Relaxed structures: BiSbTe3

A uniaxial stress strained BiSbTe3 along [11-20]. Positive strain is tensile. The atoms and the rest of the lattice relaxed, so that the only stress is the imposed one.

BiSbTe3 (R3m), -0.75% uniaxial strain along [11-20], relaxed in PBE+D3(BJ) (VASP):
{"group": "Cm", "cell": {"a": 7.514, "b": 4.298, "c": 10.363, "beta": 104.26}, "sites": [["Bi", "2a", 0.1006, 0.5, 0.8018], ["Sb", "2a", 0.3998, 0, 0.1995], ["Te", "2a", 0.0021, 0, 0.0064], ["Te", "2a", 0.2082, 0, 0.6247], ["Te", "2a", 0.2893, 0.5, 0.3675]]}

BiSbTe3 (R3m), +0.75% uniaxial strain along [11-20], relaxed in PBE+D3(BJ) (VASP):
{"group": "Cm", "cell": {"a": 7.487, "b": 4.363, "c": 10.274, "beta": 103.77}, "sites": [["Bi", "2a", 0.1005, 0.5, 0.8016], ["Sb", "2a", 0.3999, 0, 0.1998], ["Te", "2a", 0.0021, 0, 0.0064], ["Te", "2a", 0.2082, 0, 0.6245], ["Te", "2a", 0.2892, 0.5, 0.3677]]}

BiSbTe3 (R3m), +1.5% uniaxial strain along [11-20], relaxed in PBE+D3(BJ) (VASP):
{"group": "Cm", "cell": {"a": 7.471, "b": 4.396, "c": 10.238, "beta": 103.53}, "sites": [["Bi", "2a", 0.3995, 0, 0.1984], ["Sb", "2a", 0.1, 0.5, 0.8003], ["Te", "2a", 0.2109, 0, 0.6324], ["Te", "2a", 0.2917, 0.5, 0.3753], ["Te", "2a", 0.4978, 0.5, 0.9936]]}

BiSbTe3 (R3m), +1.5% uniaxial strain along [11-20], other dimensions held, relaxed in PBE+D3(BJ) (VASP):
{"group": "Cm", "cell": {"a": 7.501, "b": 4.396, "c": 10.319, "beta": 104.02}, "sites": [["Bi", "2a", 0.4002, 0, 0.1978], ["Sb", "2a", 0.0991, 0.5, 0.8009], ["Te", "2a", 0.2093, 0, 0.634], ["Te", "2a", 0.2935, 0.5, 0.3737], ["Te", "2a", 0.498, 0.5, 0.9936]]}
